Crystal record: PdFe2 (P63/mmc)

PdFe2 was derived from PdNi2 (P63/mmc; itself made from Ni2In by substitution) by replacing Ni by Fe.

Method
PBEsol: plane-wave DFT (VASP), gave the structure
SevenNet-l3i5: machine-learned potential, relaxed for itself

Computing times, on virtual CPUs of a shared server
Method | k-points | One run
PBEsol (VASP) | 10×10×7 | 3 min on 1 CPU
SevenNet-l3i5 | n/a | under 1 s on 1 CPU
One run is the wall time to compute the 6-atom cell from scratch, at fixed geometry with those k-points, plus any analysis of its bands, orbitals and charges, which differs between methods.

A machine-learned potential finds that this structure, once disturbed, distorts and gains at least 103 meV per atom. The density of states is a broadened average over interpolated bands, and can be 20% or more from the value at the Fermi level itself. Bulk PdFe2 was computed with parallel spins. At its relaxed geometry under PBEsol, the lower of two antiparallel starts ends about 80 meV per magnetic atom higher, and no other order was tried.

Structure
{"space_group": "P63/mmc (No. 194)", "abc_angstrom": [4.236, 4.236, 4.988], "angles": [90, 90, 120], "sites": [["Fe", "2a", 0, 0, 0], ["Fe", "2c", 0.3333, 0.6667, 0.25], ["Pd", "2d", 0.6667, 0.3333, 0.25]]}

Properties
Method | Formation energy (eV/atom) | Spin moment per atom (μB) | Volume per atom (Å³) | Density of states at E_F (states/eV per atom)
PBEsol | 0.187 | 1.96 | 12.92 | 1.15
SevenNet-l3i5 | 0.056 | n/a | 13.61 | n/a

It has no band gap in PBEsol, and the states at the Fermi level are mainly Fe d.

Stability
At 0 K, SevenNet-l3i5 finds it unstable, with imaginary vibration at the zone centre (down to 110i cm⁻¹). In PBEsol it is unstable against its elements.